Computed properties of PbTi2O5 (Pmmn)

This crystal was derived from CaTi2O5 (Pmmn) by replacing Ca by Pb.

Structure relaxed by PBEsol in our DFT code. Also run on that structure: G0W0@HSE06 (VASP).

Computing times, on virtual CPUs of a shared AMD EPYC server
Method | k-points | One run
PBEsol (our DFT code) | 7×2×5 | 34 s on 1 CPU
r2SCAN (our DFT code) | 7×2×5 | 76 s on 1 CPU
HSE06 (VASP) | 4×1×3 | not given
DSH (VASP) | 4×1×3 | not given
G0W0@HSE06 (VASP) | 3×1×2 | not given
evGW@r2SCAN (VASP) | 3×1×2 | not given
G0W0+BSE (VASP) | 6×2×5 | not given
One run is the wall time to compute the 16-atom cell from scratch, at fixed geometry with those k-points, plus any analysis of its bands, orbitals and charges, which differs between methods. One run of DSH (VASP) leaves out the run for its permittivity. The time of a method with +BSE in its name includes its semilocal bands and screening, but not the run whose gap it borrows.

The G0W0@HSE06 gap is rough, as its basis and k-mesh aren't fully converged. Spin-orbit coupling is left out of the properties listed below, though the crystal holds Pb. For the thermal conductivity, force constants were fitted to randomly displaced supercells, with k-meshes of their own, for the phonons' Boltzmann equation with three-phonon, four-phonon and isotope scattering. The crystal is perfect, ordered and at its 0 K volume, and conduction and scattering by electrons are left out. With PBEsol, half of about 90 measured crystals came within a fifth and nine in ten within a factor of 1.7, not counting the softest and most anharmonic, for which no value is given. Heat that tunnels between modes is added, by Wigner's formula. Where vibrations are sensitive to thermal motion, as here, PBEsol has typically come out a sixth too low.

The crystal is orthorhombic (Pmmn). Its primitive cell in extended XYZ format, in Å:
16
Lattice="3.708 0 0 0 11.565 0 0 0 5.1204" pbc="T T T"
O 1.854 0 2.751
O 0 5.783 2.369
O 1.854 3.751 2.472
O 0 2.031 2.649
O 1.854 7.814 2.472
O 0 9.534 2.649
O 1.854 10.045 0.363
O 0 7.302 4.757
O 1.854 1.52 0.363
O 0 4.263 4.757
Pb 1.854 5.783 0.598
Pb 0 0 4.522
Ti 1.854 9.788 2.051
Ti 0 7.559 3.069
Ti 1.854 1.777 2.051
Ti 0 4.006 3.069

At 0 K, PBEsol finds no imaginary vibration at the zone centre, though r2SCAN in our DFT code finds a vibration that is very soft or unstable.

Method | Band gap (eV) | Formation energy (eV/atom) | Volume per atom (Å³) | Mean lattice thermal conductivity at 300 K (W/(m K))
PBEsol | 2.37 | −2.633 | 13.72 | 2.80
G0W0@HSE06 | 4.84 | n/a | n/a | n/a

In PBEsol the gap is indirect; the valence edge is mainly O p and Pb s; the conduction edge is mainly Ti d. evGW@r2SCAN tends to overestimate gaps. The self-consistent evGW@r2SCAN in the program VASP gives a band gap of 5.18 eV. BEEF-vdW in the program VASP disagrees on the volume per atom, giving 14.73 Å³. The tight-binding model GFN1-xTB has no result, as it relaxes the crystal to another structure. Excitons were added by the Bethe-Salpeter equation (G0W0+BSE, in VASP), on r2SCAN bands moved rigidly to the gap of G0W0@HSE06. In tests, such excitons' binding energies lay 10 to 90% above those of published calculations. The ions are held still. In a polar crystal their screening weakens the real binding, at times severalfold if it is well under 1 eV. The equation's k-mesh and limited bands can put its refractive index 5% off, or 10% near the absorption edge. Too narrow a borrowed gap puts the excitons too low by as much, and an index too high. In G0W0+BSE, the lowest direct exciton's binding energy is 0.59 eV and the mean refractive index at 589 nm is 2.15. The binding energy counts from the smallest direct gap, and that exciton is dark or weak.